Relaxed structures: COS

In COS, every S atom was replaced by Se or Te. Each began in the structure of COS, and the atoms and the lattice relaxed within its symmetry.

COSe (R3m), relaxed in LDA (VASP):
{"group": "R3m", "cell": {"a": 5.979, "c": 5.752}, "sites": [["C", "3a", 0, 0, 0.8076], ["O", "3a", 0, 0, 0.0109], ["Se", "3a", 0, 0, 0.5116]]}

COTe (R3m), relaxed in LDA (VASP):
{"group": "R3m", "cell": {"a": 6.361, "c": 6.013}, "sites": [["C", "3a", 0, 0, 0.8185], ["O", "3a", 0, 0, 0.013], ["Te", "3a", 0, 0, 0.4987]]}

COSe (R3m), held on the lattice of COS, relaxed in LDA (VASP):
{"group": "R3m", "cell": {"a": 5.733, "c": 5.624}, "sites": [["C", "3a", 0, 0, 0.8081], ["O", "3a", 0, 0, 0.0161], ["Se", "3a", 0, 0, 0.506]]}
